Relaxed structures: Cd6HgTe7

One point defect at a time was put into Cd6HgTe7: Te-on-Cd antisite (site 5 of 6); Te vacancy (site 3 of 7). The perfect cell has 42 atoms. Its lattice was held, and the atoms relaxed.

Cd6HgTe7 (R3m), relaxed in HSE06:
{"group": "R3m", "cell": {"a": 4.642, "c": 79.565}, "sites": [["Cd", "3a", 0, 0, 0.1429], ["Cd", "3a", 0, 0, 0.2858], ["Cd", "3a", 0, 0, 0.4286], ["Cd", "3a", 0, 0, 0.5715], ["Cd", "3a", 0, 0, 0.7143], ["Cd", "3a", 0, 0, 0.8572], ["Hg", "3a", 0, 0, 0], ["Te", "3a", 0, 0, 0.1072], ["Te", "3a", 0, 0, 0.25], ["Te", "3a", 0, 0, 0.3929], ["Te", "3a", 0, 0, 0.5357], ["Te", "3a", 0, 0, 0.6786], ["Te", "3a", 0, 0, 0.8214], ["Te", "3a", 0, 0, 0.9643]]}

A neutral Te-on-Cd antisite (site 5 of 6) in Cd6HgTe7 (R3m), 42-atom cell, relaxed in HSE06:
42
Lattice="0 -8.04 0 -6.9628 -4.02 0 -2.3209 -1.34 -26.5218" pbc="T T T"
Te -4.7 -8.074 -25.669
Te -6.988 -4.045 -25.599
Te -2.355 -4.03 -25.599
Cd -4.753 -8.104 -22.85
Cd -6.906 -4.075 -22.759
Cd -2.34 -3.943 -22.759
Te -2.373 -6.73 -22.132
Te -4.664 -10.721 -21.753
Te -6.974 -6.718 -21.753
Te -3.147 -7.177 -19.297
Cd -4.792 -10.625 -18.893
Cd -6.955 -6.877 -18.893
Te -7.093 -9.455 -17.926
Te -4.85 -5.299 -17.876
Te -2.372 -1.55 -17.876
Cd -6.767 -9.267 -15.188
Cd -2.181 -9.286 -15.023
Cd -4.491 -5.285 -15.023
Te -6.822 -11.953 -14.165
Te -2.158 -3.952 -14.165
Te -4.502 -7.959 -14.119
Cd -6.876 -12.006 -11.334
Cd -4.556 -7.99 -11.288
Cd -2.231 -3.971 -11.334
Te -6.883 -6.645 -10.388
Te -2.231 -6.648 -10.386
Te -4.554 -2.638 -10.388
Cd -6.918 -6.668 -7.557
Cd -2.273 -6.672 -7.557
Cd -4.592 -2.657 -7.557
Te -6.916 -9.353 -6.633
Te -2.277 -9.352 -6.621
Te -4.596 -5.336 -6.621
Cd -6.964 -9.381 -3.803
Cd -4.634 -5.356 -3.786
Cd -2.314 -1.336 -3.786
Te -4.648 -8.044 -2.875
Te -6.956 -4.016 -2.862
Te -2.314 -4.016 -2.862
Hg -4.702 -8.075 -0.05
Hg -2.353 -4.033 -0.029
Hg -0.027 -0.022 -0.029

A neutral Te-on-Cd antisite (site 5 of 6) in Cd6HgTe7 (R3m), 42-atom cell, relaxed in PBEsol:
42
Lattice="0 -7.9546 0 -6.8889 -3.9773 0 -2.2963 -1.3258 -26.2192" pbc="T T T"
Te -4.662 -7.995 -25.382
Te -6.925 -4.005 -25.279
Te -2.339 -3.995 -25.279
Cd -4.706 -8.02 -22.599
Cd -6.814 -4.028 -22.47
Cd -2.303 -3.887 -22.47
Te -2.344 -6.656 -21.895
Te -4.603 -10.591 -21.481
Te -6.881 -6.645 -21.481
Te -3.14 -7.116 -19.087
Cd -4.748 -10.447 -18.655
Cd -6.829 -6.843 -18.655
Te -7.104 -9.404 -17.732
Te -4.811 -5.196 -17.668
Te -2.313 -1.568 -17.668
Cd -6.677 -9.158 -15.029
Cd -2.135 -9.174 -14.862
Cd -4.419 -5.217 -14.862
Te -6.728 -11.812 -14.01
Te -4.44 -7.866 -13.972
Te -2.112 -3.898 -14.01
Cd -6.804 -11.881 -11.211
Cd -4.511 -7.907 -11.171
Cd -2.209 -3.929 -11.211
Te -6.811 -6.575 -10.277
Te -2.21 -6.579 -10.279
Te -4.507 -2.611 -10.277
Cd -6.848 -6.599 -7.476
Cd -2.255 -6.605 -7.481
Cd -4.546 -2.631 -7.476
Te -6.848 -9.257 -6.568
Te -2.256 -9.255 -6.55
Te -4.55 -5.281 -6.55
Cd -6.9 -9.287 -3.769
Cd -2.294 -9.278 -3.746
Cd -4.589 -5.302 -3.746
Te -4.608 -7.963 -2.851
Te -6.886 -3.976 -2.831
Te -2.294 -3.975 -2.831
Hg -4.672 -8.001 -0.05
Hg -2.34 -3.988 -0.021
Hg -0.031 -0.032 -0.021

A neutral Te-on-Cd antisite (site 5 of 6) in Cd6HgTe7 (R3m), 42-atom cell, relaxed in r2SCAN:
42
Lattice="0 -8.0358 0 -6.9592 -4.0179 0 -2.3197 -1.3393 -26.5022" pbc="T T T"
Te -4.71 -8.076 -25.65
Te -6.987 -4.047 -25.569
Te -2.359 -4.028 -25.569
Cd -4.755 -8.103 -22.834
Cd -6.892 -4.073 -22.733
Cd -2.334 -3.932 -22.733
Te -2.368 -6.725 -22.132
Te -4.657 -10.712 -21.726
Te -6.966 -6.713 -21.726
Te -3.169 -7.187 -19.294
Cd -4.798 -10.598 -18.868
Cd -6.938 -6.892 -18.868
Te -7.123 -9.47 -17.911
Te -4.859 -5.28 -17.857
Te -2.363 -1.568 -17.857
Cd -6.747 -9.253 -15.181
Cd -2.164 -9.272 -15.014
Cd -4.472 -5.274 -15.014
Te -6.804 -11.938 -14.155
Te -2.142 -3.941 -14.155
Te -4.487 -7.948 -14.11
Cd -6.872 -12 -11.328
Cd -4.553 -7.986 -11.28
Cd -2.229 -3.969 -11.328
Te -6.879 -6.641 -10.383
Te -2.229 -6.644 -10.382
Te -4.551 -2.637 -10.383
Cd -6.916 -6.664 -7.554
Cd -2.274 -6.67 -7.555
Cd -4.589 -2.658 -7.554
Te -6.914 -9.349 -6.636
Te -2.277 -9.348 -6.618
Te -4.594 -5.334 -6.618
Cd -6.964 -9.378 -3.809
Cd -4.633 -5.353 -3.784
Cd -2.313 -1.336 -3.784
Te -6.953 -12.049 -2.865
Te -4.649 -8.041 -2.884
Te -2.313 -4.015 -2.865
Hg -4.716 -8.08 -0.056
Hg -2.355 -4.036 -0.027
Hg -0.033 -0.021 -0.027

A neutral Te vacancy (site 3 of 7) in Cd6HgTe7 (R3m), 42-atom cell, relaxed in HSE06:
41
Lattice="0 -8.04 0 -6.9628 -4.02 0 -2.3209 -1.34 -26.5218" pbc="T T T"
Te -4.577 -8.011 -25.6
Te -6.89 -3.978 -25.627
Te -2.263 -3.978 -25.6
Cd -6.966 -4.022 -22.758
Cd -4.646 -8.05 -22.729
Cd -2.331 -4.019 -22.729
Te -6.969 -6.702 -21.747
Te -2.326 -6.704 -21.747
Te -4.664 -2.693 -21.727
Cd -7.018 -6.752 -18.88
Cd -2.393 -6.722 -18.88
Cd -4.753 -2.744 -18.851
Te -2.411 -1.392 -17.952
Te -7.056 -9.408 -17.833
Te -4.713 -5.427 -17.833
Cd -2.535 -1.463 -15.123
Cd -7.129 -9.364 -14.939
Cd -4.711 -5.512 -14.939
Te -7.113 -4.107 -14.225
Te -4.751 -8.201 -13.895
Te -2.515 -4.034 -13.895
Cd -7.576 -4.374 -11.501
Cd -4.471 -8.706 -10.959
Cd -2.812 -3.539 -10.959
Te -6.988 -6.891 -10.427
Te -2.499 -6.626 -10.427
Cd -4.33 -2.5 -8.258
Cd -6.777 -6.572 -7.607
Cd -2.117 -6.603 -7.607
Te -6.649 -9.334 -6.858
Te -4.445 -5.111 -6.858
Te -2.185 -1.262 -6.736
Cd -6.771 -9.334 -3.976
Cd -4.506 -5.217 -3.976
Cd -2.227 -1.286 -3.875
Te -4.522 -7.917 -2.954
Te -2.155 -3.978 -2.954
Te -6.848 -3.954 -2.944
Hg -4.582 -7.983 -0.089
Hg -6.887 -3.976 -0.081
Hg -2.241 -3.997 -0.089

A neutral Te vacancy (site 3 of 7) in Cd6HgTe7 (R3m), 42-atom cell, relaxed in PBEsol:
41
Lattice="0 -7.9546 0 -6.8889 -3.9773 0 -2.2963 -1.3258 -26.2192" pbc="T T T"
Te -4.529 -7.928 -25.298
Te -6.817 -3.936 -25.336
Te -2.242 -3.936 -25.298
Cd -4.594 -7.965 -22.459
Cd -6.889 -3.977 -22.499
Cd -2.306 -3.973 -22.459
Te -6.892 -6.627 -21.489
Te -2.297 -6.632 -21.489
Te -4.614 -2.664 -21.462
Cd -6.937 -6.676 -18.652
Cd -2.361 -6.647 -18.652
Cd -4.706 -2.717 -18.615
Te -2.383 -1.376 -17.736
Te -6.98 -9.302 -17.604
Te -4.657 -5.371 -17.604
Cd -2.515 -1.452 -14.935
Cd -7.058 -9.253 -14.74
Cd -4.654 -5.463 -14.74
Te -7.039 -4.064 -14.074
Te -4.7 -8.12 -13.694
Te -2.494 -3.988 -13.694
Cd -7.535 -4.35 -11.377
Cd -4.42 -8.655 -10.795
Cd -2.817 -3.478 -10.795
Te -6.918 -6.851 -10.32
Te -2.503 -6.543 -10.32
Cd -4.27 -2.465 -8.247
Cd -6.69 -6.491 -7.532
Cd -2.078 -6.525 -7.532
Te -6.546 -9.235 -6.812
Te -4.382 -5.028 -6.812
Te -2.165 -1.25 -6.685
Cd -6.69 -9.24 -3.961
Cd -4.458 -5.151 -3.961
Cd -2.211 -1.277 -3.854
Te -4.475 -7.824 -2.941
Te -6.78 -3.914 -2.932
Te -2.124 -3.941 -2.941
Hg -4.537 -7.896 -0.099
Hg -2.218 -3.958 -0.099
Hg -6.819 -3.937 -0.092

A neutral Te vacancy (site 3 of 7) in Cd6HgTe7 (R3m), 42-atom cell, relaxed in r2SCAN:
41
Lattice="0 -8.0358 0 -6.9592 -4.0179 0 -2.3197 -1.3393 -26.5022" pbc="T T T"
Te -4.575 -8.009 -25.572
Te -6.884 -3.975 -25.605
Te -2.264 -3.975 -25.572
Cd -4.643 -8.047 -22.704
Cd -6.962 -4.02 -22.741
Cd -2.331 -4.016 -22.704
Te -6.965 -6.698 -21.724
Te -2.324 -6.701 -21.724
Te -4.663 -2.692 -21.699
Cd -7.012 -6.748 -18.858
Cd -2.391 -6.717 -18.858
Cd -4.756 -2.746 -18.825
Te -2.411 -1.392 -17.932
Te -7.054 -9.401 -17.804
Te -4.709 -5.427 -17.804
Cd -2.54 -1.466 -15.105
Cd -7.132 -9.354 -14.911
Cd -4.707 -5.517 -14.911
Te -7.111 -4.106 -14.215
Te -4.751 -8.203 -13.863
Te -2.52 -4.03 -13.863
Cd -7.589 -4.381 -11.492
Cd -4.462 -8.731 -10.928
Cd -2.833 -3.517 -10.928
Te -6.988 -6.898 -10.423
Te -2.509 -6.621 -10.423
Cd -4.317 -2.493 -8.321
Cd -6.766 -6.563 -7.602
Cd -2.108 -6.596 -7.602
Te -6.625 -9.332 -6.873
Te -4.435 -5.09 -6.873
Te -2.189 -1.264 -6.744
Cd -6.757 -9.331 -3.994
Cd -4.5 -5.204 -3.994
Cd -2.227 -1.286 -3.884
Te -4.517 -7.904 -2.968
Te -6.842 -3.95 -2.957
Te -2.144 -3.977 -2.968
Hg -4.583 -7.975 -0.098
Hg -6.883 -3.974 -0.089
Hg -2.239 -4 -0.098
